Crystal record: TiMnAu6 (P4/mmm)

This crystal was derived from TiMnPd6 (P4/mmm) by replacing Pd by Au.

We optimised the atoms and lattice with plane-wave r2SCAN in VASP, keeping the symmetry. We then ran LAK (VASP) on the result. For comparison we relaxed it with PBEsol (VASP) and the machine-learned potential MACE-MPA-0.

Computing times, on virtual CPUs of a shared AMD EPYC server
Method | k-points | One run
r2SCAN (VASP) | 10×10×5 | not given
r2SCAN (GPAW) | 10×10×5 | 18 min on 8 CPUs
PBEsol (VASP) | 10×10×5 | not given
LAK (VASP) | 10×10×5 | not given
MACE-MPA-0 | n/a | under 1 s on 1 CPU
PBEsol+DMFT (w2dynamics) | 8×8×4 | not given
One run is the wall time to compute the 8-atom cell from scratch, at fixed geometry with those k-points, plus any analysis of its bands, orbitals and charges, which differs between methods. DMFT's k-points and times are for primitive cells, which can have fewer atoms, and one run covers its bands and all the iterations of its loop.

The formation energy's elemental references include antiferromagnetic fcc Mn. The density of states is a broadened average over interpolated bands, and can be 20% or more from the value at the Fermi level itself. The spins were started parallel, and another order may lie lower.

data_TiMnAu6
_symmetry_space_group_name_H-M 'P4/mmm'
_symmetry_Int_Tables_number 123
_cell_length_a 4.074
_cell_length_b 4.074
_cell_length_c 8.343
_cell_angle_alpha 90
_cell_angle_beta 90
_cell_angle_gamma 90
loop_
_atom_site_label
_atom_site_fract_x
_atom_site_fract_y
_atom_site_fract_z
Ti1 0 0 0
Mn1 0 0 0.5
Au1 0.5 0.5 0
Au2 0.5 0.5 0.5
Au3 0 0.5 0.2497

At 0 K, MACE-MPA-0 finds no imaginary vibration in a supercell of 32 atoms.

Property | r2SCAN | PBEsol | MACE-MPA-0 | LAK
Formation energy (eV/atom) | −0.183 | −0.072 | −0.094 | n/a
Spin moment per atom (μB) | 0.79 | 0.72 | n/a | 0.79
Volume per atom (Å³) | 17.31 | 16.68 | 17.66 | n/a
Bulk modulus (GPa) | n/a | n/a | 127 | n/a
Density of states at E_F (states/eV per atom) | 0.61 | 0.83 | n/a | 0.51

It has no band gap in r2SCAN, and the states at the Fermi level are mainly Ti d and Au d. Dynamical mean-field theory (PBEsol+DMFT in w2dynamics; U = 6 eV and J = 0.76 eV on Mn d; U = 3.7 eV and J = 0.57 eV on Ti d) describes the paramagnet at 600 K. Such results depend on U and J. The paramagnet is a metal whose carriers scatter strongly off the large moments of Mn, so no mass enhancement is given. It has unscreened d moments of up to 3.9 μB.